Relaxed structures: HgI2

Biaxial strain was applied to HgI2 in the (001) plane. Positive strain is tensile. The atoms and the rest of the lattice relaxed, so that the only stress is the imposed one.

HgI2 (P42/nmc), relaxed in PBE+D3(BJ) (Quantum ESPRESSO):
{"group": "P4_2/nmc", "origin": 2, "cell": {"a": 4.411, "c": 12.346}, "sites": [["Hg", "2a", 0.25, 0.75, 0.25], ["I", "4d", 0.25, 0.25, 0.1058]]}

HgI2 (P42/nmc), relaxed in vdW-DF-cx (SIESTA) (doubtful: it relaxed to a cell whose proportions differ from the given one's by over 8%):
{"group": "P4_2/nmc", "origin": 2, "cell": {"a": 4.458, "c": 11.269}, "sites": [["Hg", "2a", 0.25, 0.75, 0.25], ["I", "4d", 0.25, 0.25, 0.0984]]}

HgI2 (P42/nmc), -2.4% biaxial strain in the (001) plane, relaxed in PBE+D3(BJ) (Quantum ESPRESSO):
{"group": "P4_2/nmc", "origin": 2, "cell": {"a": 4.305, "c": 12.756}, "sites": [["Hg", "2a", 0.25, 0.75, 0.25], ["I", "4d", 0.25, 0.25, 0.1064]]}

HgI2 (P42/nmc), -2.4% biaxial strain in the (001) plane, relaxed in vdW-DF-cx (SIESTA) (doubtful: it relaxed to a cell whose proportions differ from the given one's by over 8%):
{"group": "P4_2/nmc", "origin": 2, "cell": {"a": 4.351, "c": 11.718}, "sites": [["Hg", "2a", 0.25, 0.75, 0.25], ["I", "4d", 0.25, 0.25, 0.0995]]}

HgI2 (P42/nmc), -1.2% biaxial strain in the (001) plane, relaxed in PBE+D3(BJ) (Quantum ESPRESSO):
{"group": "P4_2/nmc", "origin": 2, "cell": {"a": 4.358, "c": 12.554}, "sites": [["Hg", "2a", 0.25, 0.75, 0.25], ["I", "4d", 0.25, 0.25, 0.1061]]}

HgI2 (P42/nmc), -1.2% biaxial strain in the (001) plane, relaxed in vdW-DF-cx (SIESTA) (doubtful: it relaxed to a cell whose proportions differ from the given one's by over 8%):
{"group": "P4_2/nmc", "origin": 2, "cell": {"a": 4.404, "c": 11.489}, "sites": [["Hg", "2a", 0.25, 0.75, 0.25], ["I", "4d", 0.25, 0.25, 0.0989]]}

HgI2 (P42/nmc), +1.2% biaxial strain in the (001) plane, relaxed in PBE+D3(BJ) (Quantum ESPRESSO):
{"group": "P4_2/nmc", "origin": 2, "cell": {"a": 4.464, "c": 12.132}, "sites": [["Hg", "2a", 0.25, 0.75, 0.25], ["I", "4d", 0.25, 0.25, 0.1054]]}

HgI2 (P42/nmc), +1.2% biaxial strain in the (001) plane, relaxed in vdW-DF-cx (SIESTA) (doubtful: it relaxed to a cell whose proportions differ from the given one's by over 8%):
{"group": "P4_2/nmc", "origin": 2, "cell": {"a": 4.511, "c": 11.052}, "sites": [["Hg", "2a", 0.25, 0.75, 0.25], ["I", "4d", 0.25, 0.25, 0.0978]]}

HgI2 (P42/nmc), +2.4% biaxial strain in the (001) plane, relaxed in PBE+D3(BJ) (Quantum ESPRESSO):
{"group": "P4_2/nmc", "origin": 2, "cell": {"a": 4.517, "c": 11.914}, "sites": [["Hg", "2a", 0.25, 0.75, 0.25], ["I", "4d", 0.25, 0.25, 0.105]]}

HgI2 (P42/nmc), +2.4% biaxial strain in the (001) plane, relaxed in vdW-DF-cx (SIESTA) (doubtful: it relaxed to a cell whose proportions differ from the given one's by over 8%):
{"group": "P4_2/nmc", "origin": 2, "cell": {"a": 4.565, "c": 10.794}, "sites": [["Hg", "2a", 0.25, 0.75, 0.25], ["I", "4d", 0.25, 0.25, 0.0968]]}

HgI2 (P42/nmc), +2.4% biaxial strain in the (001) plane, other dimensions held, relaxed in PBE+D3(BJ) (Quantum ESPRESSO):
{"group": "P4_2/nmc", "origin": 2, "cell": {"a": 4.517, "c": 12.346}, "sites": [["Hg", "2a", 0.25, 0.75, 0.25], ["I", "4d", 0.25, 0.25, 0.109]]}

HgI2 (P42/nmc), +2.4% biaxial strain in the (001) plane, other dimensions held, relaxed in vdW-DF-cx (SIESTA) (doubtful: it relaxed to a cell whose proportions differ from the given one's by over 8%):
{"group": "P4_2/nmc", "origin": 2, "cell": {"a": 4.565, "c": 11.274}, "sites": [["Hg", "2a", 0.25, 0.75, 0.25], ["I", "4d", 0.25, 0.25, 0.1014]]}
